Computed properties of BaSn6 (Cmcm)

BaSn6 was built from NaSi6 (Cmcm) by replacing Si by Ge, then replacing Na by Ba, then replacing Ge by Sn.

Method
Structure relaxed by r2SCAN in our DFT code. Relaxed separately: PBEsol (our DFT code), the machine-learned potential PET-OMAD-S and the hybrid HSEsol (our DFT code).

Computing times, on virtual CPUs of a shared AMD EPYC server
Method | k-points | One run
r2SCAN (our DFT code) | 8×8×3 | 2.1 min on 2 CPUs
r2SCAN (GPAW) | 8×8×3 | not given
PBEsol (our DFT code) | 8×8×3 | 82 s on 2 CPUs
HSE06 (our DFT code) | 8×8×3 | 74 s on 16 CPUs
HSEsol (our DFT code) | 8×8×3 | 58 s on 16 CPUs
PET-OMAD-S | n/a | under 1 s on 1 CPU
One run is the wall time to compute the 14-atom cell from scratch, at fixed geometry with those k-points, plus any analysis of its bands, orbitals and charges, which differs between methods.

A machine-learned potential finds that this structure, once disturbed, distorts and gains at least 44 meV per atom. HSEsol tends to make a metal's bands too wide and its moments too large, so a GGA is often nearer to measurement. HSEsol is HSE06's screened hybrid on PBEsol in place of PBE. The density of states is a broadened average over interpolated bands, and can be 20% or more from the value at the Fermi level itself.

Structure
The crystal is orthorhombic, Cmcm (No. 63), with a = 4.634 Å, b = 14.448 Å, c = 14.325 Å. Its sites are Ba 4c (0, 0.1762, 3/4); Sn 8f (0, 0.0792, 0.1512), 8f (0, 0.2596, 0.0600), 8f (0, 0.4749, 0.0965).

Properties
Property | Method and value
Formation energy (eV/atom) | r2SCAN gives −0.236, PBEsol gives −0.244, PET-OMAD-S gives −0.245
Volume per atom (Å³) | r2SCAN gives 34.25, PBEsol gives 33.18, PET-OMAD-S gives 33.06, HSEsol gives 32.86
Bulk modulus (GPa) | PET-OMAD-S gives 37
Density of states within 0.4 eV of E_F (states/eV per atom) | r2SCAN gives 0.30, PBEsol gives 0.35, HSEsol gives 0.27

It has no band gap in r2SCAN, and the states at the Fermi level are mainly Sn p and Sn s. It has none in HSE06 or HSEsol either.

Stability
At 0 K, PET-OMAD-S finds no imaginary vibration in a supercell of 56 atoms.